LiZnF3 (Cmcm)

This crystal was derived from LiMgF3 (Cmcm; itself made from NaMgF3 by substitution) by replacing Mg by Zn.

The geometry is from PBE (VASP, 520 eV cutoff) under symmetry constraints. Single-point runs followed with the hybrid HSE06@PBE (GPAW). Values from the machine-learned potential PET-MAD-S 1.6 follow a separate relaxation.

Computing times, on virtual CPUs of a shared server
Method | k-points | One run
PBE (VASP) | 9×9×4 | not given
HSE06@PBE (GPAW) | 5×5×2 | 8.9 min on 2 CPUs
PET-MAD-S 1.6 | n/a | under 1 s on 1 CPU
One run is the wall time to compute the 10-atom cell from scratch, at fixed geometry with those k-points, plus any analysis of its bands, orbitals and charges, which differs between methods.

A machine-learned potential finds that this structure, once disturbed, distorts and gains at least 52 meV per atom.

The crystal is orthorhombic (Cmcm). Its primitive cell in JSON:
{"lattice_angstrom": [[1.4844, -4.8386, 0.0], [1.4844, 4.8386, 0.0], [0.0, 0.0, 7.5044]], "species": ["Li", "Li", "F", "F", "F", "F", "F", "F", "Zn", "Zn"], "fractional": [[0.7372, 0.2628, 0.75], [0.2628, 0.7372, 0.25], [0.6336, 0.3664, 0.4277], [0.3664, 0.6336, 0.9277], [0.6336, 0.3664, 0.0723], [0.3664, 0.6336, 0.5723], [0.1024, 0.8976, 0.75], [0.8976, 0.1024, 0.25], [0.0, 0.0, 0.5], [0.0, 0.0, 0.0]]}

Method | Band gap (eV) | Formation energy (eV/atom) | Volume per atom (Å³) | Harmonic-mean electron mass (m_e)
PBE | 4.34 | −2.498 | 10.78 | 0.570
HSE06@PBE | 6.76 | n/a | n/a | n/a
PET-MAD-S 1.6 | n/a | −2.783 | 10.10 | n/a

In PBE the gap is indirect; the valence edge is mainly F p and Zn d; the conduction edge is mainly Zn s and F s.

At 0 K, PET-MAD-S 1.6 finds it unstable against strain.